Relaxed structures: NdIr2Ge2

Films of NdIr2Ge2 with (100) faces were cut to different thicknesses. Each has the bulk's composition, and bare surfaces. The in-plane lattice was held at the bulk's, and all atoms relaxed.

NdIr2Ge2 (P4/nmm), spin-polarized, relaxed in PBEsol (VASP):
{"group": "P4/nmm", "origin": 2, "cell": {"a": 4.199, "c": 10.068}, "sites": [["Ge", "2b", 0.25, 0.75, 0.5], ["Ge", "2c", 0.25, 0.25, 0.131], ["Ir", "2a", 0.25, 0.75, 0], ["Ir", "2c", 0.25, 0.25, 0.3706], ["Nd", "2c", 0.25, 0.25, 0.7439]]}

The (100) surface of NdIr2Ge2 (P4/nmm), 4.2 Å film, spin-polarized, relaxed in PBEsol (VASP):
10
Lattice="4.178 0 0 0 10.083 0 0 0 15.1109" pbc="T T F"
Ge 2.089 8.894 6.191
Ge 0 5.121 6.445
Ir 2.089 6.431 6.631
Ir 0 10.037 6.674
Nd 2.089 2.358 6.793
Nd 0 7.725 8.318
Ir 2.089 0.046 8.437
Ir 0 3.652 8.48
Ge 2.089 4.962 8.666
Ge 0 1.189 8.92

The (100) surface of NdIr2Ge2 (P4/nmm), 4.2 Å film, spin-polarized, relaxed in r2SCAN (our DFT code):
10
Lattice="4.2516 0 0 0 10.1329 0 0 0 15.1109" pbc="T T F"
Ge 2.126 8.901 6.287
Ge 0 5.151 6.432
Ir 2.126 6.422 6.627
Nd 2.126 2.435 6.702
Ir 0 10.003 6.693
Ir 2.126 0.13 8.418
Nd 0 7.698 8.409
Ir 0 3.711 8.484
Ge 2.126 4.982 8.679
Ge 0 1.232 8.824
